Relaxed structures: W2SSe3

In W2SSe3, one W atom in 8 (next to 3 S and 3 Se) was replaced by V, Nb or Mo. All runs used one cell of 24 atoms, in which the atoms and the lattice relaxed.

Nb substituting for W (next to 3 S and 3 Se) in W2SSe3 (P3m1), 1 in 8, relaxed in r2SCAN+D3(BJ):
{"group": "P3m1", "cell": {"a": 6.583, "c": 12.745}, "sites": [["Nb", "1a", 0, 0, 0.7406], ["S", "1b", "1/3", "2/3", 0.6252], ["S", "3d", 0.3394, 0.1697, 0.623], ["Se", "1a", 0, 0, 0.1233], ["Se", "1a", 0, 0, 0.3845], ["Se", "1b", "1/3", "2/3", 0.8719], ["Se", "3d", 0.0001, 0.5001, 0.1234], ["Se", "3d", 0.3375, 0.1687, 0.874], ["Se", "3d", 0.5001, 0.0001, 0.3846], ["W", "1b", "1/3", "2/3", 0.2541], ["W", "3d", 0.3334, 0.1667, 0.254], ["W", "3d", 0.5009, 0.0019, 0.7411]]}

Nb substituting for W (next to 3 S and 3 Se) in W2SSe3 (P3m1), 1 in 8, relaxed in PBE+D3(BJ):
{"group": "P3m1", "cell": {"a": 6.544, "c": 12.482}, "sites": [["Nb", "1a", 0, 0, 0.7407], ["S", "1b", "1/3", "2/3", 0.6219], ["S", "3d", 0.3388, 0.1694, 0.6197], ["Se", "1a", 0, 0, 0.1185], ["Se", "1a", 0, 0, 0.3885], ["Se", "1b", "1/3", "2/3", 0.8763], ["Se", "3d", 0.0001, 0.5001, 0.1186], ["Se", "3d", 0.337, 0.1685, 0.8785], ["Se", "3d", 0.5001, 0.0002, 0.3886], ["W", "1b", "1/3", "2/3", 0.2538], ["W", "3d", 0.3334, 0.1667, 0.2536], ["W", "3d", 0.501, 0.0019, 0.7412]]}

Mo substituting for W (next to 3 S and 3 Se) in W2SSe3 (P3m1), 1 in 8, relaxed in r2SCAN+D3(BJ):
{"group": "P3m1", "cell": {"a": 6.529, "c": 12.902}, "sites": [["Mo", "1a", 0, 0, 0.7431], ["S", "1b", "1/3", "2/3", 0.6255], ["S", "3d", 0.3342, 0.1671, 0.6253], ["Se", "1a", 0, 0, 0.123], ["Se", "1a", 0, 0, 0.3828], ["Se", "1b", "1/3", "2/3", 0.873], ["Se", "3d", 0.3335, 0.1668, 0.8734], ["Se", "3d", 0.5, 0, 0.123], ["Se", "3d", 0.5, 0, 0.3828], ["W", "1b", "1/3", "2/3", 0.2528], ["W", "3d", 0.3333, 0.1667, 0.2528], ["W", "3d", 0.5007, 0.0014, 0.7426]]}

Mo substituting for W (next to 3 S and 3 Se) in W2SSe3 (P3m1), 1 in 8, relaxed in PBE+D3(BJ):
{"group": "P3m1", "cell": {"a": 6.493, "c": 12.613}, "sites": [["Mo", "1a", 0, 0, 0.7432], ["S", "1b", "1/3", "2/3", 0.6218], ["S", "3d", 0.3336, 0.1668, 0.6218], ["Se", "1a", 0, 0, 0.118], ["Se", "1a", 0, 0, 0.387], ["Se", "1b", "1/3", "2/3", 0.8777], ["Se", "3d", 0.3331, 0.1665, 0.8781], ["Se", "3d", 0.5, 0, 0.118], ["Se", "3d", 0.5, 0, 0.387], ["W", "1b", "1/3", "2/3", 0.2524], ["W", "3d", 0.3333, 0.1666, 0.2524], ["W", "3d", 0.5006, 0.0012, 0.7427]]}
